Computed properties of MnFeCo6Ga4 (Cmmm)

MnFeCo6Ga4 was derived from MnCo3Ga2 (Cmmm) by making a 1 + 1 superlattice of Mn and Fe (001) planes.

How was it computed?
Structure relaxed by PBEsol in the program GPAW. Also run on that structure: r2SCAN (VASP). Relaxed separately: the machine-learned potential PET-OMat-S.

Computing times, on virtual CPUs of a shared Intel Xeon server
Method | k-points | One run
PBEsol (GPAW) | 8×5×8 | 7.1 min on 8 CPUs
r2SCAN (VASP) | 8×5×8 | not given
SCAN+rVV10 (VASP) | 8×5×8 | not given
PET-OMat-S | n/a | under 1 s on 1 CPU
PBEsol+DMFT (w2dynamics) | 10×6×10 | not given
One run is the wall time to compute the 12-atom cell from scratch, at fixed geometry with those k-points, plus any analysis of its bands, orbitals and charges, which differs between methods. DMFT's k-points and times are for primitive cells, which can have fewer atoms, and one run covers its bands and all the iterations of its loop.

The formation energy's elemental references include antiferromagnetic fcc Mn. The density of states is a broadened average over interpolated bands, and can be 20% or more from the value at the Fermi level itself. The spins were started parallel, and another order may lie lower.

Where are the atoms?
{"space_group": "Cmmm (No. 65)", "abc_angstrom": [3.977, 11.944, 5.793], "angles": [90, 90, 90], "sites": [["Fe", "2a", 0, 0, 0], ["Mn", "2d", 0, 0, 0.5], ["Co", "4l", 0, 0.5, 0.2466], ["Co", "8n", 0, 0.1657, 0.2489], ["Ga", "4i", 0, 0.3364, 0], ["Ga", "4j", 0, 0.3375, 0.5]]}

What is known of its stability?
At 0 K, PET-OMat-S finds no imaginary vibration in a supercell of 24 atoms.

What does the calculation predict?
Property | PBEsol | PET-OMat-S | r2SCAN
Formation energy (eV/atom) | −0.226 | −0.218 | n/a
Spin moment per atom (μB) | 0.78 | n/a | 0.96
Volume per atom (Å³) | 11.46 | 11.85 | n/a
Bulk modulus (GPa) | n/a | 167 | n/a
Density of states within 0.4 eV of E_F (states/eV per atom) | 0.63 | n/a | 0.59

It has no band gap in PBEsol, and the states at the Fermi level are mainly Co d. Dynamical mean-field theory (PBEsol+DMFT in w2dynamics; U = 7.3 eV and J = 0.88 eV on Co d; U = 6.6 eV and J = 0.82 eV on Fe d; U = 6 eV and J = 0.76 eV on Mn d) describes the paramagnet at 600 K. Such results depend on U and J. The paramagnet is a bad metal, in which d electrons of Fe and Mn scatter too strongly to form quasiparticles, so it has no mass enhancement. It has unscreened d moments of up to 3.4 μB.